Relaxed structures: Fe3Ge

The amount of Zr in Fe3Ge was varied, by putting it in place of one Fe atom in cells of 32, 16 and 8 atoms. In each cell the atoms and the lattice relaxed.

Zr substituting for Fe in Fe3Ge (Pm-3m), 4.17% Zr, spin-polarized, relaxed in PBEsol:
{"group": "P4/mmm", "cell": {"a": 7.257, "c": 7.192}, "sites": [["Fe", "1b", 0, 0, 0.5], ["Fe", "1c", 0.5, 0.5, 0], ["Fe", "1d", 0.5, 0.5, 0.5], ["Fe", "2e", 0, 0.5, 0.5], ["Fe", "2f", 0, 0.5, 0], ["Fe", "8s", 0, 0.2627, 0.2557], ["Fe", "8t", 0.2524, 0.5, 0.2548], ["Ge", "4j", 0.2627, 0.2627, 0], ["Ge", "4k", 0.2498, 0.2498, 0.5], ["Zr", "1a", 0, 0, 0]]}

Zr substituting for Fe in Fe3Ge (Pm-3m), 4.17% Zr, spin-polarized, relaxed in r2SCAN (doubtful):
{"group": "P4/mmm", "cell": {"a": 7.392, "c": 7.414}, "sites": [["Fe", "1b", 0, 0, 0.5], ["Fe", "1c", 0.5, 0.5, 0], ["Fe", "1d", 0.5, 0.5, 0.5], ["Fe", "2e", 0, 0.5, 0.5], ["Fe", "2f", 0, 0.5, 0], ["Fe", "8s", 0, 0.2624, 0.2589], ["Fe", "8t", 0.2544, 0.5, 0.253], ["Ge", "4j", 0.2595, 0.2595, 0], ["Ge", "4k", 0.2517, 0.2517, 0.5], ["Zr", "1a", 0, 0, 0]]}

Zr substituting for Fe in Fe3Ge (Pm-3m), 8.33% Zr, spin-polarized, relaxed in PBEsol:
{"group": "I4/mmm", "cell": {"a": 7.367, "c": 7.176}, "sites": [["Fe", "2b", 0, 0, 0.5], ["Fe", "4c", 0, 0.5, 0], ["Fe", "16n", 0, 0.261, 0.2519], ["Ge", "8h", 0.2387, 0.2387, 0.5], ["Zr", "2a", 0, 0, 0]]}

Zr substituting for Fe in Fe3Ge (Pm-3m), 8.33% Zr, spin-polarized, relaxed in r2SCAN (doubtful):
{"group": "I4/mmm", "cell": {"a": 7.455, "c": 7.494}, "sites": [["Fe", "2b", 0, 0, 0.5], ["Fe", "4c", 0, 0.5, 0], ["Fe", "16n", 0, 0.2582, 0.2562], ["Ge", "8h", 0.2417, 0.2417, 0.5], ["Zr", "2a", 0, 0, 0]]}

Zr substituting for Fe in Fe3Ge (Pm-3m), 16.7% Zr, spin-polarized, relaxed in PBEsol:
{"group": "I4/mmm", "cell": {"a": 5.726, "c": 5.922}, "sites": [["Fe", "2a", 0, 0, 0], ["Fe", "8f", 0.25, 0.25, 0.25], ["Ge", "4c", 0, 0.5, 0], ["Zr", "2b", 0, 0, 0.5]]}
